Relaxed structures: MoSn2

In MoSn2, every Mo atom was replaced by Ti, V or Fe. Each began in the structure of MoSn2, and the atoms and the lattice relaxed within its symmetry.

MoSn2 (Fddd), relaxed in HSEsol:
{"group": "Fddd", "origin": 2, "cell": {"a": 5.449, "b": 9.464, "c": 18.656}, "sites": [["Mo", "16g", 0.125, 0.125, 0.4983], ["Sn", "16f", 0.125, 0.2905, 0.625], ["Sn", "16g", 0.125, 0.125, 0.0479]]}

TiSn2 (Fddd), relaxed in r2SCAN:
{"group": "Fddd", "origin": 2, "cell": {"a": 5.679, "b": 9.82, "c": 19.31}, "sites": [["Sn", "16f", 0.125, 0.2924, 0.625], ["Sn", "16g", 0.125, 0.125, 0.031], ["Ti", "16g", 0.125, 0.125, 0.4968]]}

TiSn2 (Fddd), relaxed in PBEsol:
{"group": "Fddd", "origin": 2, "cell": {"a": 5.609, "b": 9.72, "c": 19.043}, "sites": [["Sn", "16f", 0.125, 0.2929, 0.125], ["Sn", "16g", 0.125, 0.125, 0.5352], ["Ti", "16g", 0.125, 0.125, 0.2525]]}

TiSn2 (Fddd), relaxed in HSE06:
{"group": "Fddd", "origin": 2, "cell": {"a": 5.67, "b": 9.743, "c": 19.279}, "sites": [["Sn", "16f", 0.125, 0.2924, 0.625], ["Sn", "16g", 0.125, 0.125, 0.0314], ["Ti", "16g", 0.125, 0.125, 0.4967]]}

TiSn2 (Fddd), relaxed in HSEsol:
{"group": "Fddd", "origin": 2, "cell": {"a": 5.614, "b": 9.658, "c": 19.059}, "sites": [["Sn", "16f", 0.125, 0.2927, 0.625], ["Sn", "16g", 0.125, 0.125, 0.0319], ["Ti", "16g", 0.125, 0.125, 0.4968]]}

VSn2 (Fddd), relaxed in HSE06:
{"group": "Fddd", "origin": 2, "cell": {"a": 5.49, "b": 9.333, "c": 18.558}, "sites": [["Sn", "16f", 0.125, 0.2905, 0.625], ["Sn", "16g", 0.125, 0.125, 0.0405], ["V", "16g", 0.125, 0.125, 0.4971]]}

VSn2 (Fddd), relaxed in HSEsol:
{"group": "Fddd", "origin": 2, "cell": {"a": 5.433, "b": 9.256, "c": 18.389}, "sites": [["Sn", "16f", 0.125, 0.2906, 0.125], ["Sn", "16g", 0.125, 0.125, 0.5405], ["V", "16g", 0.125, 0.125, 0.2528]]}

FeSn2 (Fddd), spin-polarized, relaxed in HSEsol:
{"group": "Fddd", "origin": 2, "cell": {"a": 5.411, "b": 9.227, "c": 18.699}, "sites": [["Fe", "16g", 0.125, 0.125, 0.4988], ["Sn", "16f", 0.125, 0.2915, 0.625], ["Sn", "16g", 0.125, 0.125, 0.0442]]}

TiSn2 (Fddd), held on the lattice of MoSn2, relaxed in r2SCAN:
{"group": "Fddd", "origin": 2, "cell": {"a": 5.529, "b": 9.602, "c": 18.857}, "sites": [["Sn", "16f", 0.125, 0.2927, 0.625], ["Sn", "16g", 0.125, 0.125, 0.0358], ["Ti", "16g", 0.125, 0.125, 0.4974]]}

TiSn2 (Fddd), held on the lattice of MoSn2, relaxed in PBEsol:
{"group": "Fddd", "origin": 2, "cell": {"a": 5.484, "b": 9.524, "c": 18.739}, "sites": [["Sn", "16f", 0.125, 0.293, 0.625], ["Sn", "16g", 0.125, 0.125, 0.0378], ["Ti", "16g", 0.125, 0.125, 0.4978]]}

TiSn2 (Fddd), held on the lattice of MoSn2, relaxed in HSE06:
{"group": "Fddd", "origin": 2, "cell": {"a": 5.495, "b": 9.534, "c": 18.797}, "sites": [["Sn", "16f", 0.125, 0.2927, 0.625], ["Sn", "16g", 0.125, 0.125, 0.0354], ["Ti", "16g", 0.125, 0.125, 0.4973]]}

TiSn2 (Fddd), held on the lattice of MoSn2, relaxed in HSEsol:
{"group": "Fddd", "origin": 2, "cell": {"a": 5.45, "b": 9.464, "c": 18.658}, "sites": [["Sn", "16f", 0.125, 0.2927, 0.625], ["Sn", "16g", 0.125, 0.125, 0.0355], ["Ti", "16g", 0.125, 0.125, 0.4974]]}
